Relaxed structures: In3Ga4P3Sb4

A uniaxial stress strained In3Ga4P3Sb4 along [0001]. Positive strain is tensile. Indices refer to the conventional cell of the ordered crystal (R3m). The atoms and the rest of the lattice relaxed, so that the only stress is the imposed one.

In3Ga4P3Sb4 (R3m), relaxed in PBEsol (VASP):
{"group": "R3m", "cell": {"a": 4.242, "c": 73.412}, "sites": [["Ga", "3a", 0, 0, 0.145], ["Ga", "3a", 0, 0, 0.4298], ["Ga", "3a", 0, 0, 0.7145], ["Ga", "3a", 0, 0, 0.8524], ["In", "3a", 0, 0, 0.0047], ["In", "3a", 0, 0, 0.2835], ["In", "3a", 0, 0, 0.5713], ["P", "3a", 0, 0, 0.0392], ["P", "3a", 0, 0, 0.1771], ["P", "3a", 0, 0, 0.6058], ["Sb", "3a", 0, 0, 0.3217], ["Sb", "3a", 0, 0, 0.4657], ["Sb", "3a", 0, 0, 0.7507], ["Sb", "3a", 0, 0, 0.8885]]}

In3Ga4P3Sb4 (R3m), relaxed in BEEF-vdW (VASP):
{"group": "R3m", "cell": {"a": 4.337, "c": 74.963}, "sites": [["Ga", "3a", 0, 0, 0.1475], ["Ga", "3a", 0, 0, 0.2855], ["Ga", "3a", 0, 0, 0.5702], ["Ga", "3a", 0, 0, 0.855], ["In", "3a", 0, 0, 0.4287], ["In", "3a", 0, 0, 0.7167], ["In", "3a", 0, 0, 0.9954], ["P", "3a", 0, 0, 0.3942], ["P", "3a", 0, 0, 0.823], ["P", "3a", 0, 0, 0.9609], ["Sb", "3a", 0, 0, 0.1114], ["Sb", "3a", 0, 0, 0.2493], ["Sb", "3a", 0, 0, 0.5342], ["Sb", "3a", 0, 0, 0.6783]]}

In3Ga4P3Sb4 (R3m), +0.75% uniaxial strain along [0001], relaxed in r2SCAN (VASP):
{"group": "R3m", "cell": {"a": 4.254, "c": 74.294}, "sites": [["Ga", "3a", 0, 0, 0.145], ["Ga", "3a", 0, 0, 0.4299], ["Ga", "3a", 0, 0, 0.7147], ["Ga", "3a", 0, 0, 0.8526], ["In", "3a", 0, 0, 0.0047], ["In", "3a", 0, 0, 0.2835], ["In", "3a", 0, 0, 0.5713], ["P", "3a", 0, 0, 0.0391], ["P", "3a", 0, 0, 0.177], ["P", "3a", 0, 0, 0.6056], ["Sb", "3a", 0, 0, 0.3216], ["Sb", "3a", 0, 0, 0.4657], ["Sb", "3a", 0, 0, 0.7507], ["Sb", "3a", 0, 0, 0.8884]]}

In3Ga4P3Sb4 (R3m), +0.75% uniaxial strain along [0001], relaxed in PBEsol (VASP):
{"group": "R3m", "cell": {"a": 4.235, "c": 73.963}, "sites": [["Ga", "3a", 0, 0, 0.1475], ["Ga", "3a", 0, 0, 0.2854], ["Ga", "3a", 0, 0, 0.5701], ["Ga", "3a", 0, 0, 0.855], ["In", "3a", 0, 0, 0.4286], ["In", "3a", 0, 0, 0.7165], ["In", "3a", 0, 0, 0.9952], ["P", "3a", 0, 0, 0.3943], ["P", "3a", 0, 0, 0.8229], ["P", "3a", 0, 0, 0.9608], ["Sb", "3a", 0, 0, 0.1116], ["Sb", "3a", 0, 0, 0.2493], ["Sb", "3a", 0, 0, 0.5343], ["Sb", "3a", 0, 0, 0.6784]]}

In3Ga4P3Sb4 (R3m), +0.75% uniaxial strain along [0001], relaxed in BEEF-vdW (VASP):
{"group": "R3m", "cell": {"a": 4.33, "c": 75.518}, "sites": [["Ga", "3a", 0, 0, 0.1475], ["Ga", "3a", 0, 0, 0.2854], ["Ga", "3a", 0, 0, 0.5701], ["Ga", "3a", 0, 0, 0.8549], ["In", "3a", 0, 0, 0.4286], ["In", "3a", 0, 0, 0.7166], ["In", "3a", 0, 0, 0.9953], ["P", "3a", 0, 0, 0.3943], ["P", "3a", 0, 0, 0.823], ["P", "3a", 0, 0, 0.961], ["Sb", "3a", 0, 0, 0.1114], ["Sb", "3a", 0, 0, 0.2493], ["Sb", "3a", 0, 0, 0.5342], ["Sb", "3a", 0, 0, 0.6783]]}

In3Ga4P3Sb4 (R3m), +1.5% uniaxial strain along [0001], relaxed in r2SCAN (VASP):
{"group": "R3m", "cell": {"a": 4.248, "c": 74.847}, "sites": [["Ga", "3a", 0, 0, 0.1474], ["Ga", "3a", 0, 0, 0.2852], ["Ga", "3a", 0, 0, 0.57], ["Ga", "3a", 0, 0, 0.855], ["In", "3a", 0, 0, 0.4287], ["In", "3a", 0, 0, 0.7164], ["In", "3a", 0, 0, 0.9952], ["P", "3a", 0, 0, 0.3944], ["P", "3a", 0, 0, 0.8231], ["P", "3a", 0, 0, 0.961], ["Sb", "3a", 0, 0, 0.1116], ["Sb", "3a", 0, 0, 0.2493], ["Sb", "3a", 0, 0, 0.5343], ["Sb", "3a", 0, 0, 0.6784]]}

In3Ga4P3Sb4 (R3m), +1.5% uniaxial strain along [0001], relaxed in PBEsol (VASP):
{"group": "R3m", "cell": {"a": 4.227, "c": 74.513}, "sites": [["Ga", "3a", 0, 0, 0.1451], ["Ga", "3a", 0, 0, 0.43], ["Ga", "3a", 0, 0, 0.7147], ["Ga", "3a", 0, 0, 0.8525], ["In", "3a", 0, 0, 0.0049], ["In", "3a", 0, 0, 0.2835], ["In", "3a", 0, 0, 0.5715], ["P", "3a", 0, 0, 0.0391], ["P", "3a", 0, 0, 0.177], ["P", "3a", 0, 0, 0.6057], ["Sb", "3a", 0, 0, 0.3216], ["Sb", "3a", 0, 0, 0.4656], ["Sb", "3a", 0, 0, 0.7506], ["Sb", "3a", 0, 0, 0.8883]]}

In3Ga4P3Sb4 (R3m), +1.5% uniaxial strain along [0001], relaxed in BEEF-vdW (VASP):
{"group": "R3m", "cell": {"a": 4.324, "c": 76.08}, "sites": [["Ga", "3a", 0, 0, 0.1451], ["Ga", "3a", 0, 0, 0.4299], ["Ga", "3a", 0, 0, 0.7147], ["Ga", "3a", 0, 0, 0.8525], ["In", "3a", 0, 0, 0.0048], ["In", "3a", 0, 0, 0.2834], ["In", "3a", 0, 0, 0.5715], ["P", "3a", 0, 0, 0.039], ["P", "3a", 0, 0, 0.1769], ["P", "3a", 0, 0, 0.6057], ["Sb", "3a", 0, 0, 0.3216], ["Sb", "3a", 0, 0, 0.4657], ["Sb", "3a", 0, 0, 0.7507], ["Sb", "3a", 0, 0, 0.8885]]}

In3Ga4P3Sb4 (R3m), +2.25% uniaxial strain along [0001], relaxed in r2SCAN (VASP):
{"group": "R3m", "cell": {"a": 4.241, "c": 75.4}, "sites": [["Ga", "3a", 0, 0, 0.1451], ["Ga", "3a", 0, 0, 0.4301], ["Ga", "3a", 0, 0, 0.7148], ["Ga", "3a", 0, 0, 0.8526], ["In", "3a", 0, 0, 0.0049], ["In", "3a", 0, 0, 0.2836], ["In", "3a", 0, 0, 0.5714], ["P", "3a", 0, 0, 0.039], ["P", "3a", 0, 0, 0.1768], ["P", "3a", 0, 0, 0.6055], ["Sb", "3a", 0, 0, 0.3216], ["Sb", "3a", 0, 0, 0.4656], ["Sb", "3a", 0, 0, 0.7506], ["Sb", "3a", 0, 0, 0.8883]]}

In3Ga4P3Sb4 (R3m), +2.25% uniaxial strain along [0001], relaxed in PBEsol (VASP):
{"group": "R3m", "cell": {"a": 4.219, "c": 75.064}, "sites": [["Ga", "3a", 0, 0, 0.1476], ["Ga", "3a", 0, 0, 0.2852], ["Ga", "3a", 0, 0, 0.57], ["Ga", "3a", 0, 0, 0.8549], ["In", "3a", 0, 0, 0.4285], ["In", "3a", 0, 0, 0.7164], ["In", "3a", 0, 0, 0.995], ["P", "3a", 0, 0, 0.3944], ["P", "3a", 0, 0, 0.8231], ["P", "3a", 0, 0, 0.9609], ["Sb", "3a", 0, 0, 0.1118], ["Sb", "3a", 0, 0, 0.2494], ["Sb", "3a", 0, 0, 0.5344], ["Sb", "3a", 0, 0, 0.6785]]}

In3Ga4P3Sb4 (R3m), +2.25% uniaxial strain along [0001], relaxed in BEEF-vdW (VASP):
{"group": "R3m", "cell": {"a": 4.317, "c": 76.642}, "sites": [["Ga", "3a", 0, 0, 0.1475], ["Ga", "3a", 0, 0, 0.2853], ["Ga", "3a", 0, 0, 0.57], ["Ga", "3a", 0, 0, 0.8549], ["In", "3a", 0, 0, 0.4284], ["In", "3a", 0, 0, 0.7166], ["In", "3a", 0, 0, 0.9951], ["P", "3a", 0, 0, 0.3944], ["P", "3a", 0, 0, 0.8232], ["P", "3a", 0, 0, 0.961], ["Sb", "3a", 0, 0, 0.1116], ["Sb", "3a", 0, 0, 0.2494], ["Sb", "3a", 0, 0, 0.5344], ["Sb", "3a", 0, 0, 0.6784]]}

In3Ga4P3Sb4 (R3m), +2.25% uniaxial strain along [0001], other dimensions held, relaxed in r2SCAN (VASP):
{"group": "R3m", "cell": {"a": 4.262, "c": 75.4}, "sites": [["Ga", "3a", 0, 0, 0.1474], ["Ga", "3a", 0, 0, 0.2852], ["Ga", "3a", 0, 0, 0.57], ["Ga", "3a", 0, 0, 0.8549], ["In", "3a", 0, 0, 0.4287], ["In", "3a", 0, 0, 0.7164], ["In", "3a", 0, 0, 0.9952], ["P", "3a", 0, 0, 0.3945], ["P", "3a", 0, 0, 0.8232], ["P", "3a", 0, 0, 0.961], ["Sb", "3a", 0, 0, 0.1116], ["Sb", "3a", 0, 0, 0.2493], ["Sb", "3a", 0, 0, 0.5344], ["Sb", "3a", 0, 0, 0.6784]]}

In3Ga4P3Sb4 (R3m), +2.25% uniaxial strain along [0001], other dimensions held, relaxed in PBEsol (VASP):
{"group": "R3m", "cell": {"a": 4.242, "c": 75.064}, "sites": [["Ga", "3a", 0, 0, 0.1451], ["Ga", "3a", 0, 0, 0.43], ["Ga", "3a", 0, 0, 0.7147], ["Ga", "3a", 0, 0, 0.8525], ["In", "3a", 0, 0, 0.0049], ["In", "3a", 0, 0, 0.2835], ["In", "3a", 0, 0, 0.5715], ["P", "3a", 0, 0, 0.039], ["P", "3a", 0, 0, 0.1769], ["P", "3a", 0, 0, 0.6056], ["Sb", "3a", 0, 0, 0.3216], ["Sb", "3a", 0, 0, 0.4656], ["Sb", "3a", 0, 0, 0.7506], ["Sb", "3a", 0, 0, 0.8884]]}

In3Ga4P3Sb4 (R3m), +2.25% uniaxial strain along [0001], other dimensions held, relaxed in BEEF-vdW (VASP):
{"group": "R3m", "cell": {"a": 4.337, "c": 76.642}, "sites": [["Ga", "3a", 0, 0, 0.1475], ["Ga", "3a", 0, 0, 0.2853], ["Ga", "3a", 0, 0, 0.57], ["Ga", "3a", 0, 0, 0.8549], ["In", "3a", 0, 0, 0.4285], ["In", "3a", 0, 0, 0.7166], ["In", "3a", 0, 0, 0.9952], ["P", "3a", 0, 0, 0.3943], ["P", "3a", 0, 0, 0.8232], ["P", "3a", 0, 0, 0.9611], ["Sb", "3a", 0, 0, 0.1115], ["Sb", "3a", 0, 0, 0.2493], ["Sb", "3a", 0, 0, 0.5343], ["Sb", "3a", 0, 0, 0.6784]]}
